Crystal record: La2YSc3O9 (P3m1)

The starting structure is that of La2O3 (P-3m1), with 1/2 of the La replaced by Sc and 1/6 of the La replaced by Y in one ordered arrangement.

The geometry is from r2SCAN (VASP, 520 eV cutoff) under symmetry constraints. Single-point runs followed with the hybrid HSE06 (VASP). Values from PBEsol (VASP) follow a separate relaxation.

Computing times, on virtual CPUs of a shared Intel Xeon server
Method | k-points | One run
r2SCAN (VASP) | 9×9×2 | 5.5 min on 2 CPUs
PBEsol (VASP) | 9×9×2 | 3.7 min on 2 CPUs
HSE06 (VASP) | 5×5×1 | 11 min on 8 CPUs
One run is the wall time to compute the 15-atom cell from scratch, at fixed geometry with those k-points, plus any analysis of its bands, orbitals and charges, which differs between methods.

A machine-learned potential finds that this structure, once disturbed, distorts and gains at least 28 meV per atom.

The crystal is trigonal, P3m1 (No. 156), with a = 3.650 Å, c = 17.199 Å. Its sites are O 1b (1/3, 2/3, 0.0868), 1a (0, 0, 0.1851), 1c (2/3, 1/3, 0.9855), 1b (1/3, 2/3, 0.4684), 1a (0, 0, 0.5697), 1c (2/3, 1/3, 0.3254), 1b (1/3, 2/3, 0.7929), 1a (0, 0, 0.8863), 1c (2/3, 1/3, 0.6882); Sc 1a (0, 0, 0.0620), 1b (1/3, 2/3, 0.9153), 1a (0, 0, 0.7678); Y 1b (1/3, 2/3, 0.6084); La 1b (1/3, 2/3, 0.2341), 1a (0, 0, 0.4242).

Property | r2SCAN | HSE06 | PBEsol
Band gap (eV) | 3.49 | 4.62 | 3.03
Formation energy (eV/atom) | −3.665 | n/a | −3.449
Volume per atom (Å³) | 13.23 | n/a | 12.94
Harmonic-mean electron mass (m_e) | 1.843 | n/a | 1.793

In r2SCAN the gap is indirect; the valence edge is mainly O p; the conduction edge is mainly La d and La f. mBJ in the program VASP has no result, as it failed a test of convergence.

At 0 K, the machine-learned potential MACE-MPA-0 finds it unstable against strain.